Relaxed structures: CdZn4S4Te

In CdZn4S4Te, one Zn atom in 12 (site 2 of 4) was replaced by Al or Ga. All runs used one cell of 30 atoms, in which the atoms and the lattice relaxed.

Al substituting for Zn (site 2 of 4) in CdZn4S4Te (Cm), 1 in 12, spin-polarized, relaxed in PBE (VASP):
30
Lattice="0 7.0142 -0.0005 -6.0687 -3.5071 0.0002 0 -2.3392 16.4902" pbc="T T T"
Cd -6.066 -3.506 0.179
Cd -4.049 0.001 0.179
Cd -2.023 3.514 0.206
S -6.065 -3.508 2.742
S -4.05 -0.001 2.742
S -2.023 3.513 2.757
Zn -4.049 -2.335 3.432
Zn -6.066 1.172 3.432
Zn -2.023 1.168 3.396
S -4.046 -2.34 5.832
S -2.023 1.166 5.785
S 0 4.674 5.831
Zn -2.023 -1.154 6.44
Zn -4.032 2.327 6.439
Zn -0.014 2.327 6.439
S -2.023 -1.084 8.882
S -3.969 2.297 8.881
S -0.077 2.297 8.881
Al -2.023 1.168 9.527
Zn -4.047 -2.335 9.592
Zn -6.068 1.172 9.591
Te -4.047 -2.343 12.247
Te -6.067 1.164 12.246
Te -2.023 1.166 12.199
Zn -6.061 -3.52 13.36
Zn -4.054 -0.013 13.36
Zn -2.023 3.515 13.359
S -4.035 0.004 15.676
S -0.011 0.004 15.676
S -2.023 3.5 15.675

Ga substituting for Zn (site 2 of 4) in CdZn4S4Te (Cm), 1 in 12, spin-polarized, relaxed in PBE (VASP):
30
Lattice="0 7.0084 0.0003 -6.0686 -3.5042 -0.0001 0 -2.3355 16.5424" pbc="T T T"
Cd -4.042 0.004 0.185
Cd -0.004 0.003 0.185
Cd -2.023 3.5 0.167
S -4.041 0.006 2.746
S -0.005 0.006 2.746
S -2.023 3.502 2.736
Zn -4.044 -2.334 3.423
Zn -0.002 4.674 3.424
Zn -2.023 1.172 3.468
S -4.045 -2.339 5.785
S -2.023 1.166 5.843
S 0 4.669 5.785
Zn -6.046 -1.157 6.498
Zn -2.023 -1.198 6.499
Zn -4.068 2.347 6.498
S -2.023 -1.292 8.863
S -5.96 -1.103 8.864
S -4.155 2.401 8.864
Zn -4.046 -2.333 9.618
Ga -2.023 1.171 9.553
Zn 0 4.676 9.619
Te -4.046 -2.339 12.283
Te -6.068 1.165 12.283
Te -2.023 1.167 12.333
Zn -6.052 -3.518 13.41
Zn -4.062 -0.014 13.411
Zn -2.023 3.524 13.412
S -6.061 -3.504 15.743
S -4.053 0 15.743
S -2.023 3.507 15.744
